Crystal record: InAlBi2 (F-43m)

InAlBi2 was modelled from InAlSb2 (P-4m2) by rearranging the Al and In atoms into a pattern of space group F-43m, then replacing Sb by Bi.

We optimised the atoms and lattice with plane-wave PBEsol in VASP, keeping the symmetry. For comparison we relaxed it with the machine-learned potential MACE-MPA-0+D3(BJ).

Computing times, on virtual CPUs of a shared server
Method | k-points | Work | Runs | Total CPU time
PBEsol (VASP) | 4×4×4 | 5 cells of 16 atoms, relaxed | 38 | 1.9 h
TPSS (VASP) | 4×4×4 | 2 cells of 16 atoms, fixed geometry | 8 | 2.3 h
MACE-MPA-0+D3(BJ) | n/a | 5 cells of 16 atoms, relaxed, some with phonons and elastic constants | 49 | 0.8 min
This crystal was computed as one of a series. A total includes any relaxation, mostly from another method's geometry, and further runs for band edges, spin states, other properties or references, whose cells and meshes can differ.

data_InAlBi2
_symmetry_space_group_name_H-M 'F-43m'
_symmetry_Int_Tables_number 216
_cell_length_a 13.069
_cell_length_b 13.069
_cell_length_c 13.069
_cell_angle_alpha 90
_cell_angle_beta 90
_cell_angle_gamma 90
loop_
_atom_site_label
_atom_site_fract_x
_atom_site_fract_y
_atom_site_fract_z
Al1 0.1247 0.1247 0.6247
In1 0.1259 0.1259 0.1259
Bi1 0.0084 0.25 0.75
Bi2 0 0 0
Bi3 0 0 0.5

At 0 K, MACE-MPA-0+D3(BJ) finds no imaginary vibration at the zone centre. In PBEsol it is unstable against its elements.

Method | Formation energy (eV/atom) | Volume per atom (Å³) | Bulk modulus (GPa)
PBEsol | 0.094 | 34.88 | n/a
MACE-MPA-0+D3(BJ) | 0.139 | 34.70 | 41

It has no band gap in PBEsol.